Relaxed structures from a DFT study of 2H-WSe2 (P63/mmc) with V on 3.12% of the W sites (5.0×10²⁰ cm⁻³); bulk layered crystal, periodic array of neutral dopants, at the undoped r2SCAN+rVV10 lattice

They can include metastable forms, forms that only their symmetry keeps from distorting, and reference structures, such as a clean host or a free molecule. Many lattices were held, and may come from another functional.

A doped cell (64 Se, 1 V and 31 W atoms), relaxed in r2SCAN+rVV10 on the undoped crystal's lattice:
96
Lattice="0 0 13.1509 13.2001 0 0 6.6001 11.4316 0" pbc="T T T"
Se 1.646 0.95 1.621
Se 4.95 0.951 1.624
Se 8.254 0.95 1.621
Se 3.299 3.811 1.624
Se 6.601 3.811 1.624
Se 9.903 3.811 1.618
Se 13.198 3.811 1.618
Se 4.95 6.673 1.621
Se 8.252 6.67 1.618
Se 11.55 6.668 1.622
Se 14.848 6.67 1.618
Se 9.899 9.524 1.618
Se 13.201 9.524 1.618
Se 11.55 0.918 1.656
Se 6.57 9.544 1.656
Se 16.53 9.544 1.656
W 3.295 1.902 3.288
W 6.605 1.902 3.288
W 9.898 1.913 3.288
W 13.202 1.913 3.288
W 4.95 4.769 3.288
W 8.255 4.766 3.288
W 11.55 4.762 3.288
W 14.845 4.766 3.288
W 6.606 7.615 3.288
W 9.899 7.622 3.288
W 13.201 7.622 3.288
W 16.495 7.615 3.288
W 8.258 10.477 3.288
W 11.55 10.473 3.288
W 14.842 10.477 3.288
V 18.15 10.479 3.288
Se 11.55 0.918 4.92
Se 6.57 9.544 4.92
Se 16.53 9.544 4.92
Se 1.646 0.95 4.954
Se 4.95 0.951 4.952
Se 8.254 0.95 4.954
Se 3.299 3.811 4.952
Se 6.601 3.811 4.952
Se 9.903 3.811 4.958
Se 13.198 3.811 4.958
Se 4.95 6.673 4.954
Se 8.252 6.67 4.958
Se 11.55 6.668 4.954
Se 14.848 6.67 4.958
Se 9.899 9.524 4.958
Se 13.201 9.524 4.958
Se 3.299 1.905 8.195
Se 6.601 1.905 8.195
Se 9.901 1.904 8.193
Se 13.199 1.904 8.193
Se 4.95 4.764 8.195
Se 8.25 4.763 8.195
Se 11.55 4.762 8.195
Se 14.85 4.763 8.195
Se 6.6 7.623 8.193
Se 9.899 7.621 8.195
Se 13.201 7.621 8.195
Se 16.501 7.623 8.193
Se 8.248 10.479 8.193
Se 11.55 10.479 8.195
Se 14.852 10.479 8.193
Se 18.15 10.479 8.193
W 1.649 0.952 9.863
W 4.95 0.953 9.863
W 8.251 0.952 9.863
W 11.55 0.951 9.863
W 3.3 3.811 9.863
W 6.6 3.811 9.863
W 9.9 3.809 9.863
W 13.2 3.809 9.863
W 4.95 6.67 9.863
W 8.248 6.669 9.863
W 11.55 6.668 9.863
W 14.852 6.669 9.863
W 6.599 9.527 9.863
W 9.899 9.527 9.863
W 13.202 9.527 9.863
W 16.501 9.527 9.863
Se 3.299 1.905 11.532
Se 6.601 1.905 11.532
Se 9.901 1.904 11.533
Se 13.199 1.904 11.533
Se 4.95 4.764 11.532
Se 8.25 4.763 11.531
Se 11.55 4.762 11.531
Se 14.85 4.763 11.531
Se 6.6 7.623 11.533
Se 9.899 7.621 11.531
Se 13.201 7.621 11.531
Se 16.501 7.623 11.533
Se 8.248 10.479 11.533
Se 11.55 10.479 11.531
Se 14.852 10.479 11.533
Se 18.15 10.479 11.533
